Relaxed structures: Zn2HfO4

In Zn2HfO4, every Hf atom was replaced by Ti or Zr. Each began in the structure of Zn2HfO4, and the atoms and the lattice relaxed within its symmetry.

Zn2TiO4 (C2/m), relaxed in r2SCAN (VASP):
{"group": "C2/m", "cell": {"a": 10.526, "b": 3.073, "c": 5.193, "beta": 110.25}, "sites": [["O", "4i", 0.0966, 0.5, 0.9061], ["O", "4i", 0.1337, 0, 0.3722], ["Ti", "2a", 0, 0, 0], ["Zn", "4i", 0.1705, 0.5, 0.6233]]}

Zn2TiO4 (C2/m), relaxed in PBEsol (Quantum ESPRESSO):
{"group": "C2/m", "cell": {"a": 10.441, "b": 3.056, "c": 5.193, "beta": 110.2}, "sites": [["O", "4i", 0.098, 0.5, 0.9094], ["O", "4i", 0.1327, 0, 0.373], ["Ti", "2a", 0, 0, 0], ["Zn", "4i", 0.1708, 0.5, 0.6253]]}

Zn2ZrO4 (C2/m), relaxed in PBEsol (Quantum ESPRESSO):
{"group": "C2/m", "cell": {"a": 11.092, "b": 3.265, "c": 5.196, "beta": 106.83}, "sites": [["O", "4i", 0.0817, 0.5, 0.8579], ["O", "4i", 0.1468, 0, 0.3634], ["Zn", "4i", 0.1633, 0.5, 0.5859], ["Zr", "2a", 0, 0, 0]]}

Zn2TiO4 (C2/m), held on the lattice of Zn2HfO4, relaxed in r2SCAN (VASP):
{"group": "C2/m", "cell": {"a": 11.007, "b": 3.239, "c": 5.216, "beta": 107.58}, "sites": [["O", "4i", 0.073, 0.5, 0.8545], ["O", "4i", 0.1445, 0, 0.3431], ["Ti", "2a", 0, 0, 0], ["Zn", "4i", 0.1563, 0.5, 0.5766]]}

Zn2TiO4 (C2/m), held on the lattice of Zn2HfO4, relaxed in PBEsol (Quantum ESPRESSO):
{"group": "C2/m", "cell": {"a": 11.026, "b": 3.243, "c": 5.201, "beta": 107.29}, "sites": [["O", "4i", 0.0715, 0.5, 0.8529], ["O", "4i", 0.1449, 0, 0.3415], ["Ti", "2a", 0, 0, 0], ["Zn", "4i", 0.1551, 0.5, 0.5739]]}
